Tm2Co3Ga9 (Cmcm)

The starting structure is Materials Project mp-1194327.

VASP relaxed the atoms and the lattice in PBE, with PBE PAW potentials (Co, Ga_d, Tm_3), a 520 eV cutoff, Gaussian smearing of 0.1 eV and 4×4×3 k-points along the computed cell's own vectors. The spins are collinear and spin–orbit coupling is left out, so no moment has an orbital part. An atom's moment is the part within a sphere round it, so the atoms' moments needn't add up to the cell's.

Computing times, on virtual CPUs of a shared Intel Xeon server
Method | k-points | Work | Runs | Total CPU time
PBE (VASP) | 4×4×3 | 1 cell of 28 atoms, relaxed | 4 | 5.4 h
A total includes any relaxation, mostly from another method's geometry, and further runs for band edges, spin states, other properties or references, whose cells and meshes can differ.

The 4f electrons of Tm are frozen in the core, as in Tm³⁺, so no computed moment includes theirs. By Hund's rules the free ion has 7 μB, from spin and orbit together, and a crystal's field can lower that. The PBE formation energy is against the pure elements, each relaxed by the same method, and has no fitted corrections. In a test on known compounds, such values lay typically 0.05 eV per atom from measured enthalpies, and over 0.18 in one case of ten. It doesn't show whether the crystal is stable against other compounds.

Property | Method and value
Net spin moment of the 28-atom cell, without the 4f electrons of Tm | PBE gives 0.00 μB
Formation energy | PBE gives −0.469 eV/atom
Volume | PBE gives 15.65 Å³ per atom

In PBE the state given has no atom with a moment of 0.1 μB or more, and no gap or one of under 0.1 eV. Its spins started with sizes of 2.5 μB on Co. The crystal was first relaxed from a start with parallel spins, and two other patterns of signs were then tried at that geometry. Both ended with much the same moments as the first. An order that wasn't tried may lie lower. The relaxation kept the symmetry of the atoms and their starting spins. Any distortions of under 0.02 Å were then averaged out.

The crystal is orthorhombic, Cmcm (No. 63), with a = 12.697 Å, b = 7.361 Å, c = 9.374 Å. These and the sites are of the conventional cell, and the computed one has 28 atoms.

Element | Site | Position | Spin moment in PBE, without the 4f electrons of Tm (μB)
Co | 4a | 0, 0, 0 | 0.00
Co | 8e | 0.3290, 0, 0 | 0.00
Ga | 16h | 0.3325, 1/3, 0.0726 | 0.00
Ga | 8f | 0, 0.3330, 0.0593 | 0.00
Ga | 4c | 0, 0.1197, 3/4 | 0.00
Ga | 8g | 0.3924, 0.0559, 1/4 | 0.00
Tm | 8g | 0.1644, 0.1670, 1/4 | 0.00